Relaxed structures: IrPtGe2

One point defect at a time was put into IrPtGe2: Ge vacancy (6-fold site); Pt vacancy. The perfect cell has 32 atoms. Its lattice was held, and the atoms relaxed.

A neutral Ge vacancy (6-fold site) in IrPtGe2 (P21/m), 32-atom cell, relaxed in r2SCAN:
31
Lattice="-5.4842 0 -6.2503 5.5953 0 -6.2442 -5.5397 -7.3812 -0.003" pbc="T T T"
Ir 0.101 -0.886 -11.208
Pt -2.69 -4.613 -10.675
Ge -4.447 -6.425 -9.864
Ge -0.941 -4.613 -8.856
Ge -0.966 -0.932 -8.86
Ge -6.392 -4.613 -8.813
Pt -8.24 -6.447 -8.057
Pt -2.7 -6.43 -8.063
Pt -2.7 -2.797 -8.063
Ir -5.47 -6.536 -7.553
Ir -5.47 -2.69 -7.553
Ir 0.052 -2.754 -7.536
Ge -3.828 -0.943 -6.797
Ge 1.712 -0.902 -6.793
Ge -1.665 -6.39 -5.755
Ge -1.665 -2.836 -5.755
Ge -7.081 -6.441 -5.707
Ge -7.081 -2.786 -5.707
Ir 0.039 -4.613 -4.978
Ir 0.045 -0.959 -4.961
Ir -5.445 -4.613 -4.882
Pt -2.728 -0.93 -4.465
Pt 2.812 -0.916 -4.462
Pt -2.73 -4.613 -4.394
Ge -4.49 -6.486 -3.646
Ge 1.037 -2.802 -3.614
Ge -4.49 -2.741 -3.646
Ge -1.021 -0.913 -2.613
Pt -2.756 -2.78 -1.807
Ir -5.543 -6.473 -1.292
Ge -3.901 -4.613 -0.541

A neutral Ge vacancy (6-fold site) in IrPtGe2 (P21/m), 32-atom cell, relaxed in PBEsol:
31
Lattice="-5.4622 0 -6.2041 5.5689 0 -6.1946 -5.5155 -7.3736 -0.0047" pbc="T T T"
Ge -1.504 -2.781 -11.851
Ir 0.081 -0.877 -11.138
Pt -2.695 -4.608 -10.571
Ge -4.439 -6.42 -9.793
Ge -0.919 -4.608 -8.79
Ge -0.954 -0.928 -8.779
Ge -6.37 -4.608 -8.739
Pt -8.19 -6.444 -8.024
Pt -2.675 -6.404 -8.017
Pt -2.675 -2.813 -8.017
Ir -5.43 -6.514 -7.471
Ir 0.066 -2.751 -7.465
Ir -5.43 -2.703 -7.471
Ge -3.796 -0.944 -6.755
Ge 1.72 -0.9 -6.75
Ge -7.073 -6.436 -5.657
Ge -1.674 -6.386 -5.701
Ge -1.674 -2.831 -5.701
Ir 0.024 -4.608 -4.955
Ir -5.434 -4.608 -4.901
Ir 0.028 -0.966 -4.939
Pt -2.735 -0.922 -4.403
Pt 2.781 -0.921 -4.398
Pt -2.732 -4.608 -4.34
Ge -4.482 -6.474 -3.637
Ge 1.023 -2.797 -3.589
Ge -4.482 -2.743 -3.637
Ge -1.007 -0.915 -2.579
Pt -2.728 -2.773 -1.82
Ir -5.503 -6.466 -1.27
Ge -3.865 -4.608 -0.548

A neutral Pt vacancy in IrPtGe2 (P21/m), 32-atom cell, relaxed in r2SCAN:
31
Lattice="-5.4842 0 -6.2503 5.5953 0 -6.2442 -5.5397 -7.3812 -0.003" pbc="T T T"
Ir 0.124 -0.906 -11.246
Ge -4.404 -6.406 -9.923
Ge -6.427 -4.613 -8.871
Ge -0.999 -4.613 -8.929
Ge -0.892 -0.911 -8.887
Pt -2.696 -6.422 -8.088
Pt -2.696 -2.805 -8.088
Pt -8.24 -6.424 -8.025
Ir -5.477 -6.474 -7.525
Ir -5.477 -2.753 -7.525
Ir 0.042 -2.755 -7.515
Ge -3.839 -4.613 -6.776
Ge 1.625 -4.613 -6.787
Ge -3.822 -0.922 -6.804
Ge 1.717 -0.923 -6.801
Ge -1.622 -6.48 -5.695
Ge -7.081 -6.421 -5.681
Ge -7.081 -2.806 -5.681
Ge -1.622 -2.747 -5.695
Ir -5.572 -4.613 -4.992
Ir 0.062 -4.613 -4.993
Ir 0.068 -0.94 -4.999
Pt -2.762 -4.613 -4.39
Pt 2.82 -1.013 -4.398
Pt -2.719 -0.832 -4.401
Ge 1.08 -2.821 -3.673
Ge -4.514 -6.467 -3.626
Ge -4.514 -2.76 -3.626
Ge -0.947 -0.935 -2.64
Pt -2.755 -2.803 -1.775
Ir -5.553 -6.471 -1.271

A neutral Pt vacancy in IrPtGe2 (P21/m), 32-atom cell, relaxed in PBEsol:
31
Lattice="-5.4622 0 -6.2041 5.5689 0 -6.1946 -5.5155 -7.3736 -0.0047" pbc="T T T"
Ge -1.514 -2.805 -11.823
Ir 0.106 -0.906 -11.166
Ge -4.394 -6.398 -9.854
Ge -1.015 -4.608 -8.873
Ge -6.398 -4.608 -8.801
Ge -0.877 -0.912 -8.798
Pt -8.191 -6.428 -8
Pt -2.673 -6.429 -8.043
Pt -2.673 -2.788 -8.043
Ir -5.444 -6.456 -7.449
Ir -5.444 -2.761 -7.449
Ir 0.051 -2.776 -7.447
Ge -3.807 -0.915 -6.762
Ge 1.709 -0.928 -6.757
Ge -3.801 -4.608 -6.734
Ge -1.626 -6.471 -5.64
Ge -7.083 -6.412 -5.628
Ge -1.626 -2.746 -5.64
Ir -5.557 -4.608 -4.976
Ir 0.053 -4.608 -4.971
Ir 0.053 -0.937 -4.967
Pt -2.761 -4.608 -4.338
Pt 2.793 -1 -4.341
Pt -2.722 -0.844 -4.345
Ge -4.505 -6.454 -3.613
Ge -4.505 -2.763 -3.613
Ge 1.069 -2.819 -3.649
Ge -0.931 -0.932 -2.599
Pt -2.729 -2.789 -1.796
Ir -5.517 -6.441 -1.253
Ge -3.908 -4.608 -0.537
